Relaxed structures: Zr6GaSn

Biaxial strain was applied to Zr6GaSn in the (0001) plane. Positive strain is tensile. The atoms and the rest of the lattice relaxed, so that the only stress is the imposed one.

Zr6GaSn (P-6m2), -1% biaxial strain in the (0001) plane, relaxed in PBE (GPAW):
{"group": "P-6m2", "cell": {"a": 6.163, "c": 5.164}, "sites": [["Ga", "1a", 0, 0, 0], ["Sn", "1d", "1/3", "2/3", 0.5], ["Zr", "3j", 0.0036, 0.5018, 0], ["Zr", "3k", 0.327, 0.1635, 0.5]]}

Zr6GaSn (P-6m2), -2% biaxial strain in the (0001) plane, relaxed in PBE (GPAW):
{"group": "P-6m2", "cell": {"a": 6.1, "c": 5.197}, "sites": [["Ga", "1a", 0, 0, 0], ["Sn", "1d", "1/3", "2/3", 0.5], ["Zr", "3j", 0.0034, 0.5017, 0], ["Zr", "3k", 0.3275, 0.1637, 0.5]]}

Zr6GaSn (P-6m2), -3% biaxial strain in the (0001) plane, relaxed in PBE (GPAW):
{"group": "P-6m2", "cell": {"a": 6.038, "c": 5.23}, "sites": [["Ga", "1a", 0, 0, 0], ["Sn", "1d", "1/3", "2/3", 0.5], ["Zr", "3j", 0.0031, 0.5015, 0], ["Zr", "3k", 0.3279, 0.164, 0.5]]}

Zr6GaSn (P-6m2), -3% biaxial strain in the (0001) plane, other dimensions held, relaxed in PBE (GPAW):
{"group": "P-6m2", "cell": {"a": 6.038, "c": 5.131}, "sites": [["Ga", "1a", 0, 0, 0], ["Sn", "1d", "1/3", "2/3", 0.5], ["Zr", "3j", 0.0034, 0.5017, 0], ["Zr", "3k", 0.3272, 0.1636, 0.5]]}
